Computed properties of SrMgYTaO6 (F-43m)

This crystal was built from BaMgLaTaO6 (F-43m) by replacing La by Y, then replacing Ba by Sr.

HSE06: hybrid DFT (VASP), gave the structure
r2SCAN: meta-GGA DFT (VASP), relaxed for itself
SevenNet-l3i5: machine-learned potential, relaxed for itself

Computing times, on virtual CPUs of a shared AMD EPYC server
Method | k-points | One run
HSE06 (VASP) | 3×3×3 | not given
r2SCAN (VASP) | 5×5×5 | not given
rMS-RPBEl (VASP) | 5×5×5 | not given
MS2 (GPAW) | 5×5×5 | 5.6 min on 2 CPUs
sX-LDA (VASP) | 3×3×3 | not given
HSE06+BSE (VASP) | 5×5×5 | not given
SevenNet-l3i5 | n/a | 1.1 s on 1 CPU
One run is the wall time to compute the 10-atom cell from scratch, at fixed geometry with those k-points, plus any analysis of its bands, orbitals and charges, which differs between methods. Semilocal runs correct the energies, forces and stresses of HSE06 (VASP) for a coarse k-mesh, and a single run's time leaves them out. The time of a method with +BSE in its name includes its semilocal bands and screening, but not the run whose gap it borrows.

A machine-learned potential finds that this structure, once disturbed, distorts and gains at least 166 meV per atom. The HSE06 k-mesh is coarse, which can put its gap about 0.05 eV off.

Property | Method and value
Band gap (eV) | HSE06 gives 4.70, r2SCAN gives 3.66
Formation energy (eV/atom) | HSE06 gives −3.067, r2SCAN gives −3.256, SevenNet-l3i5 gives −2.921
Volume per atom (Å³) | HSE06 gives 12.20, r2SCAN gives 12.24, SevenNet-l3i5 gives 12.61
Harmonic-mean electron mass (m_e) | HSE06 gives 1.062, r2SCAN gives 0.928
Harmonic-mean hole mass (m_e) | HSE06 gives 1.07, r2SCAN gives 1.13

In HSE06 the gap is direct; the valence edge is mainly O p; the conduction edge is mainly Y d. Excitons were added by the Bethe-Salpeter equation (HSE06+BSE, in VASP), on PBEsol bands moved rigidly to the gap of HSE06. The equation's k-mesh and limited bands can put its refractive index 5% off, or 10% near the absorption edge. HSE06's gap is often 1 to 3 eV too narrow in a wide-gap crystal, and about 1 eV in a thin film, which puts the excitons too low by as much, and an index up to 15% too high. In HSE06+BSE, the mean refractive index at 589 nm is 2.26.

At 0 K, SevenNet-l3i5 finds it unstable, with imaginary vibration at the zone centre (down to 276i cm⁻¹).

data_SrMgYTaO6
_symmetry_space_group_name_H-M 'F-43m'
_symmetry_Int_Tables_number 216
_cell_length_a 7.873
_cell_length_b 7.873
_cell_length_c 7.873
_cell_angle_alpha 90
_cell_angle_beta 90
_cell_angle_gamma 90
loop_
_atom_site_label
_atom_site_fract_x
_atom_site_fract_y
_atom_site_fract_z
O1 0.0019 0.25 0.75
Mg1 0.25 0.25 0.25
Sr1 0 0 0
Y1 0 0 0.5
Ta1 0.25 0.25 0.75

Mg has 6 O at 1.98 Å; Ta has 6 O at 1.95 Å.